TiV5Pt2 (P-4m2)

TiV5Pt2 was modelled from Ti3Pt (Pm-3n) by replacing 83.3% of the Ti by V in an ordered pattern.

Method
The geometry is from r2SCAN (500 eV cutoff) under symmetry constraints. Values from the hybrid HSE06 and the machine-learned potential MACE-MPA-0 follow a separate relaxation.

Computing times, on virtual CPUs of a shared AMD EPYC server
Method | k-points | One run
r2SCAN | 8×8×8 | 2 min on 1 CPU
r2SCAN+rVV10 | 8×8×8 | 52 s on 1 CPU
HSE06 | 7×7×7 | 60 s on 6 CPUs
MACE-MPA-0 | n/a | under 1 s on 1 CPU
PBEsol+DMFT (w2dynamics) | 8×8×8 | not given
One run is the wall time to compute the 8-atom cell from scratch, at fixed geometry with those k-points, plus any analysis of its bands, orbitals and charges, which differs between methods. DMFT's k-points and times are for primitive cells, which can have fewer atoms, and one run covers its bands and all the iterations of its loop.

HSE06 tends to make a metal's bands too wide and its moments too large, so a GGA is often nearer to measurement. The density of states is a broadened average over interpolated bands, and can be 20% or more from the value at the Fermi level itself.

Properties
Property | r2SCAN | HSE06 | MACE-MPA-0
Formation energy (eV/atom) | −0.530 | −0.571 | −0.469
Volume per atom (Å³) | 14.01 | 13.84 | 14.29
Bulk modulus (GPa) | 225 | 236 | 181
Density of states within 0.4 eV of E_F (states/eV per atom) | 1.03 | 0.69 | n/a
Shear modulus (GPa) | 110 | 125 | 82
Debye temperature from elasticity (K) | 451 | 478 | 392

It has no band gap in r2SCAN, and the states at the Fermi level are mainly V d. It has none in HSE06 either. Dynamical mean-field theory (PBEsol+DMFT in w2dynamics; U = 3.7 eV and J = 0.57 eV on Ti d; U = 4.9 eV and J = 0.64 eV on V d) describes the paramagnet at 600 K. Such results depend on U and J. The paramagnet is a Fermi liquid. It has a mass enhancement of 1.3 and no large unscreened d moment.

Stability
At 0 K, PBEsol in a DFT program finds no imaginary vibration at the zone centre. Its r2SCAN energy of mixing from Ti3Pt and V3Pt in the Pm-3n structure is −10 meV/atom.

Structure
data_TiV5Pt2
_symmetry_space_group_name_H-M 'P-4m2'
_symmetry_Int_Tables_number 115
_cell_length_a 4.815
_cell_length_b 4.815
_cell_length_c 4.834
_cell_angle_alpha 90
_cell_angle_beta 90
_cell_angle_gamma 90
loop_
_atom_site_label
_atom_site_fract_x
_atom_site_fract_y
_atom_site_fract_z
V1 0.2498 0 0.2537
V2 0.5 0.5 0.5
Ti1 0.5 0.5 0
Pt1 0 0.5 0.2485